Computed properties of Nb2VRh (P4/mmm)

Nb2VRh was derived from Ta2VRh (P4/mmm) by replacing Ta by Nb.

How was it computed?
We optimised the atoms and lattice with plane-wave r2SCAN in our DFT code, keeping the symmetry. We then ran RPA@r2SCAN (VASP) on the result. For comparison we relaxed it with the hybrid HSE06 (our DFT code) and PBEsol (our DFT code).

Computing times, on virtual CPUs of a shared AMD EPYC server
Method | k-points | One run
r2SCAN (our DFT code) | 12×12×6 | 39 s on 1 CPU
r2SCAN (VASP) | 12×12×6 | not given
PBEsol (our DFT code) | 12×12×6 | 29 s on 1 CPU
rSCAN (VASP) | 12×12×6 | not given
HSE06 (our DFT code) | 10×10×5 | 22 s on 4 CPUs
RPA@r2SCAN (VASP) | n/a | not given
One run is the wall time to compute the 4-atom cell from scratch, at fixed geometry with those k-points, plus any analysis of its bands, orbitals and charges, which differs between methods. The RPA's time for a cell covers about twenty starts of its program, on the primitive cell and several k-meshes, which count as one run.

The RPA's numerical error is about 5 meV per atom in a crystal with a clear gap and 15 in one without, or at times three times that, so it doesn't resolve smaller differences. The Fermi velocity is from interpolated bands, which at times puts it 10 to 20% too low. HSE06 tends to make a metal's bands too wide and its moments too large, so a GGA is often nearer to measurement. The density of states is a broadened average over interpolated bands, and can be 20% or more from the value at the Fermi level itself.

Where are the atoms?
The crystal is tetragonal (P4/mmm). Its primitive cell in POSCAR format:
Nb2VRh
1.0
3.1558 0 0
0 3.1558 0
0 0 6.3143
V Rh Nb
1 1 2
Direct
0.5 0.5 0
0.5 0.5 0.5
0 0 0.2409
0 0 0.7591

What does the calculation predict?
Property | r2SCAN | HSE06 | PBEsol | RPA@r2SCAN
Formation energy (eV/atom) | −0.264 | −0.348 | −0.230 | −0.241
Volume per atom (Å³) | 15.72 | 15.50 | 15.38 | n/a
Bulk modulus (GPa) | n/a | n/a | 217 | n/a
Density of states at E_F (states/eV per atom) | 0.84 | 0.60 | 0.89 | n/a
Shear modulus (GPa) | n/a | n/a | 50 | n/a
Debye temperature from elasticity (K) | n/a | n/a | 316 | n/a
Highest phonon at Γ (cm⁻¹) | 275 | 293 | 272 | n/a
Mean Fermi velocity (10⁵ m/s) | 3.1 | 3.7 | 2.9 | n/a

It has no band gap in r2SCAN, and the states at the Fermi level are mainly Nb d and V d. It has none in HSE06 either.

What is known of its stability?
At 0 K, r2SCAN finds no imaginary vibration at the zone centre, though HSE06 finds it unstable against strain.